Tetragonal MnCoSe2 from first principles

The starting structure is a calculated one from the Alexandria database (agm003176328).

Method
rVV10: plane-wave DFT (our DFT code), gave the structure
r2SCAN+SOC: meta-GGA DFT (VASP), at the rVV10 geometry
r2SCAN+rVV10: meta-GGA DFT (our DFT code), relaxed for itself

Computing times, on virtual CPUs of a shared AMD EPYC server
Method | k-points | One run
rVV10 (our DFT code) | 11×11×7 | 62 s on 1 CPU
r2SCAN+rVV10 (our DFT code) | 11×11×7 | 63 s on 1 CPU
r2SCAN-L (VASP) | 11×11×7 | not given
r2SCAN+SOC (VASP) | 11×11×7 | not given
HSE06 (VASP) | 10×10×6 | not given
RPA@PBEsol (VASP) | n/a | not given
One run is the wall time to compute the 4-atom cell from scratch, at fixed geometry with those k-points, plus any analysis of its bands, orbitals and charges, which differs between methods. HSE06 (VASP) takes its exact exchange from every second k-point along each axis. The RPA's time for a cell covers about twenty starts of its program, on the primitive cell and several k-meshes, which count as one run.

The Fermi velocity is from interpolated bands, which at times puts it 10 to 20% too low. The density of states is a broadened average over interpolated bands, and can be 20% or more from the value at the Fermi level itself. Bulk MnCoSe2 was computed with parallel spins. At its relaxed geometry under rVV10, the lower of two antiparallel starts ends within 15 meV per magnetic atom, so the true order is left open. The geometry comes from the rVV10 functional, which tends to make lattice constants too large, by up to about 3%.

Properties
Property | Method and value
Spin moment per atom (μB) | r2SCAN+SOC gives 1.44, r2SCAN+rVV10 gives 1.82
Density of states at E_F (states/eV per atom) | r2SCAN+SOC gives 0.76, r2SCAN+rVV10 gives 0.67
Mean Fermi velocity (10⁵ m/s) | r2SCAN+rVV10 gives 2.4

Local-orbital LDA in the program CP2K has no result, as it didn't converge within the allowed steps. The hybrid HSE06 in our DFT code has no result, as its electronic state failed the program's own checks.

Stability
At 0 K, rVV10 finds no imaginary vibration at the zone centre, though r2SCAN+rVV10 finds it unstable, with imaginary vibration at the zone centre (down to 596i cm⁻¹). The RPA's numerical error is about 5 meV per atom in a crystal with a clear gap and 15 in one without (40 in a magnetic metal), or at times three times that, so it doesn't resolve smaller differences. Its formation energies count from magnetic elements whose own energies can be 0.1 to 0.2 eV per atom off. In RPA@PBEsol (VASP), at the rVV10 geometry and so with some strain energy, this crystal's formation energy from the elements is −0.392 eV/atom. The formation energy's elemental references include antiferromagnetic fcc Mn.

Structure
The crystal is tetragonal (P-4m2). Its primitive cell in POSCAR format:
MnCoSe2
1.0
3.7674 0 0
0 3.7674 0
0 0 5.5677
Mn Co Se
1 1 2
Direct
0.5 0.5 0
0 0 0
0 0.5 0.2644
0.5 0 0.7356